Crystal record: Mo2RuNi (Pmmm)

Mo2RuNi was derived from Mo2IrNi (Pmmm) by replacing Ir by Ru.

The geometry is from r2SCAN (our DFT code, 500 eV cutoff) under symmetry constraints. Values from PBEsol (our DFT code) follow a separate relaxation.

Computing times, on virtual CPUs of a shared AMD EPYC server
Method | k-points | One run
r2SCAN (our DFT code) | 13×9×7 | 29 s on 1 CPU
PBEsol (our DFT code) | 13×9×7 | 23 s on 1 CPU
TM (VASP) | 13×9×7 | not given
r2SCAN+rVV10 (VASP) | 13×9×7 | not given
HSE06 (our DFT code) | 11×7×6 | 56 s on 2 CPUs
RPA@r2SCAN (VASP) | n/a | not given
One run is the wall time to compute the 4-atom cell from scratch, at fixed geometry with those k-points, plus any analysis of its bands, orbitals and charges, which differs between methods. The RPA's time for a cell covers about twenty starts of its program, on the primitive cell and several k-meshes, which count as one run.

The properties listed below are for a state with no moment on Ni. The plasma energy is the unscreened one, from the bands' slopes on the Fermi surface, which was sampled on a fine grid of its own, and not on the k-mesh. It is not the plasmon's energy, which is shifted by transitions between bands. Among metals that have been measured, Drude fits to optical data mostly come within 10% of such values for simple and noble metals. They are up to about 40% lower for transition metals and their compounds, and lower still for strongly correlated ones. The mean over directions is a root mean square. The resistivity is only the part that phonons cause in a perfect, ordered crystal, by the Boltzmann equation with harmonic phonons and no thermal expansion. In tests, half of 74 compounds measured 1.1 to 2 times r2SCAN's value, or 1.2 to 2.1 times PBEsol's, in part from their defects. A quarter measured more, carbides often several times as much, and a few about a third less than was computed. The mean over directions is the inverse of the mean conductivity, and is near a polycrystal's value.

The crystal is orthorhombic (Pmmm). Its primitive cell in POSCAR format:
Mo2RuNi
1.0
2.7351 0 0
0 3.7862 0
0 0 5.3282
Ni Mo Ru
1 2 1
Direct
0.5 0.5 0
0 0 0.2483
0 0 0.7517
0.5 0.5 0.5

At 0 K, r2SCAN finds no imaginary vibration in a supercell of 120 atoms. In r2SCAN it is unstable against its elements. The RPA's numerical error is about 5 meV per atom in a crystal with a clear gap and 15 in one without, or at times three times that, so it doesn't resolve smaller differences. Its formation energies count from magnetic elements whose own energies can be 0.1 to 0.2 eV per atom off. In RPA@r2SCAN (VASP), at the r2SCAN geometry, this crystal's formation energy from the elements is 0.051 eV/atom.

Property | r2SCAN | PBEsol
Formation energy (eV/atom) | 0.050 | 0.017
Volume per atom (Å³) | 13.79 | 13.59
Resistivity from phonons at 300 K (mean over directions), in μΩ cm | 19.4 | 18.3
Drude plasma energy (mean over directions), in eV | 6.10 | 6.16

It has no band gap in r2SCAN, and the states at the Fermi level are mainly Mo d, Ni d and Ru d. It has none in HSE06 either.